Relaxed structures: Hf2CS

In Hf2CS, every Hf atom was replaced by Ti or Zr. Each began in the structure of Hf2CS, and the atoms and the lattice relaxed within its symmetry.

Hf2CS (R3m), relaxed in WC (GPAW):
{"group": "R3m", "cell": {"a": 3.337, "c": 18.16}, "sites": [["C", "3a", 0, 0, 0.596], ["Hf", "3a", 0, 0, 0.0003], ["Hf", "3a", 0, 0, 0.1987], ["S", "3a", 0, 0, 0.7659]]}

Hf2CS (R3m), relaxed in OFR2 (VASP):
{"group": "R3m", "cell": {"a": 3.339, "c": 18.134}, "sites": [["C", "3a", 0, 0, 0.4046], ["Hf", "3a", 0, 0, 0.801], ["Hf", "3a", 0, 0, 0.9997], ["S", "3a", 0, 0, 0.2339]]}

Hf2CS (R3m), relaxed in SCAN (VASP):
{"group": "R3m", "cell": {"a": 3.338, "c": 18.114}, "sites": [["C", "3a", 0, 0, 0.5952], ["Hf", "3a", 0, 0, 0.1996], ["Hf", "3a", 0, 0, 0], ["S", "3a", 0, 0, 0.766]]}

Ti2CS (R3m), relaxed in r2SCAN (our DFT code):
{"group": "R3m", "cell": {"a": 3.178, "c": 17.082}, "sites": [["C", "3a", 0, 0, 0.5958], ["S", "3a", 0, 0, 0.7659], ["Ti", "3a", 0, 0, 0.1999], ["Ti", "3a", 0, 0, 0.9992]]}

Ti2CS (R3m), relaxed in PBEsol (our DFT code):
{"group": "R3m", "cell": {"a": 3.144, "c": 16.941}, "sites": [["C", "3a", 0, 0, 0.4037], ["S", "3a", 0, 0, 0.2344], ["Ti", "3a", 0, 0, 0.0005], ["Ti", "3a", 0, 0, 0.8006]]}

Ti2CS (R3m), relaxed in WC (GPAW):
{"group": "R3m", "cell": {"a": 3.15, "c": 16.973}, "sites": [["C", "3a", 0, 0, 0.5963], ["S", "3a", 0, 0, 0.7656], ["Ti", "3a", 0, 0, 0.1994], ["Ti", "3a", 0, 0, 0.9995]]}

Ti2CS (R3m), relaxed in OFR2 (VASP):
{"group": "R3m", "cell": {"a": 3.166, "c": 17.04}, "sites": [["C", "3a", 0, 0, 0.5959], ["S", "3a", 0, 0, 0.7659], ["Ti", "3a", 0, 0, 0.1996], ["Ti", "3a", 0, 0, 0.9994]]}

Ti2CS (R3m), relaxed in SCAN (VASP):
{"group": "R3m", "cell": {"a": 3.175, "c": 17.055}, "sites": [["C", "3a", 0, 0, 0.4042], ["S", "3a", 0, 0, 0.2341], ["Ti", "3a", 0, 0, 0.0006], ["Ti", "3a", 0, 0, 0.8003]]}

Ti2CS (R3m), relaxed in LDA (SIESTA):
{"group": "R3m", "cell": {"a": 3.127, "c": 16.858}, "sites": [["C", "3a", 0, 0, 0.5963], ["S", "3a", 0, 0, 0.7657], ["Ti", "3a", 0, 0, 0.1993], ["Ti", "3a", 0, 0, 0.9996]]}

Zr2CS (R3m), relaxed in PBEsol (our DFT code):
{"group": "R3m", "cell": {"a": 3.37, "c": 18.311}, "sites": [["C", "3a", 0, 0, 0.5963], ["S", "3a", 0, 0, 0.7658], ["Zr", "3a", 0, 0, 0.0005], ["Zr", "3a", 0, 0, 0.1982]]}

Zr2CS (R3m), relaxed in WC (GPAW):
{"group": "R3m", "cell": {"a": 3.371, "c": 18.312}, "sites": [["C", "3a", 0, 0, 0.4038], ["S", "3a", 0, 0, 0.2342], ["Zr", "3a", 0, 0, 0.8018], ["Zr", "3a", 0, 0, 0.9995]]}

Zr2CS (R3m), relaxed in OFR2 (VASP):
{"group": "R3m", "cell": {"a": 3.391, "c": 18.386}, "sites": [["C", "3a", 0, 0, 0.5957], ["S", "3a", 0, 0, 0.766], ["Zr", "3a", 0, 0, 0.0006], ["Zr", "3a", 0, 0, 0.1985]]}

Zr2CS (R3m), relaxed in SCAN (VASP):
{"group": "R3m", "cell": {"a": 3.405, "c": 18.447}, "sites": [["C", "3a", 0, 0, 0.5955], ["S", "3a", 0, 0, 0.7661], ["Zr", "3a", 0, 0, 0.0002], ["Zr", "3a", 0, 0, 0.199]]}

Zr2CS (R3m), relaxed in LDA (SIESTA):
{"group": "R3m", "cell": {"a": 3.354, "c": 18.224}, "sites": [["C", "3a", 0, 0, 0.5963], ["S", "3a", 0, 0, 0.7659], ["Zr", "3a", 0, 0, 0.0006], ["Zr", "3a", 0, 0, 0.198]]}

Ti2CS (R3m), held on the lattice of Hf2CS, relaxed in r2SCAN (our DFT code):
{"group": "R3m", "cell": {"a": 3.36, "c": 18.223}, "sites": [["C", "3a", 0, 0, 0.5953], ["S", "3a", 0, 0, 0.7651], ["Ti", "3a", 0, 0, 0.2035], ["Ti", "3a", 0, 0, 0.9969]]}

Ti2CS (R3m), held on the lattice of Hf2CS, relaxed in PBEsol (our DFT code):
{"group": "R3m", "cell": {"a": 3.327, "c": 18.108}, "sites": [["C", "3a", 0, 0, 0.5959], ["S", "3a", 0, 0, 0.7648], ["Ti", "3a", 0, 0, 0.203], ["Ti", "3a", 0, 0, 0.9971]]}

Ti2CS (R3m), held on the lattice of Hf2CS, relaxed in WC (GPAW):
{"group": "R3m", "cell": {"a": 3.337, "c": 18.16}, "sites": [["C", "3a", 0, 0, 0.4041], ["S", "3a", 0, 0, 0.2351], ["Ti", "3a", 0, 0, 0.003], ["Ti", "3a", 0, 0, 0.7969]]}

Ti2CS (R3m), held on the lattice of Hf2CS, relaxed in OFR2 (VASP):
{"group": "R3m", "cell": {"a": 3.339, "c": 18.134}, "sites": [["C", "3a", 0, 0, 0.5955], ["S", "3a", 0, 0, 0.7654], ["Ti", "3a", 0, 0, 0.2028], ["Ti", "3a", 0, 0, 0.9971]]}

Ti2CS (R3m), held on the lattice of Hf2CS, relaxed in SCAN (VASP):
{"group": "R3m", "cell": {"a": 3.338, "c": 18.115}, "sites": [["C", "3a", 0, 0, 0.5954], ["S", "3a", 0, 0, 0.7657], ["Ti", "3a", 0, 0, 0.2029], ["Ti", "3a", 0, 0, 0.9968]]}

Ti2CS (R3m), held on the lattice of Hf2CS, relaxed in LDA (SIESTA):
{"group": "R3m", "cell": {"a": 3.303, "c": 17.965}, "sites": [["C", "3a", 0, 0, 0.404], ["S", "3a", 0, 0, 0.2349], ["Ti", "3a", 0, 0, 0.0028], ["Ti", "3a", 0, 0, 0.7974]]}
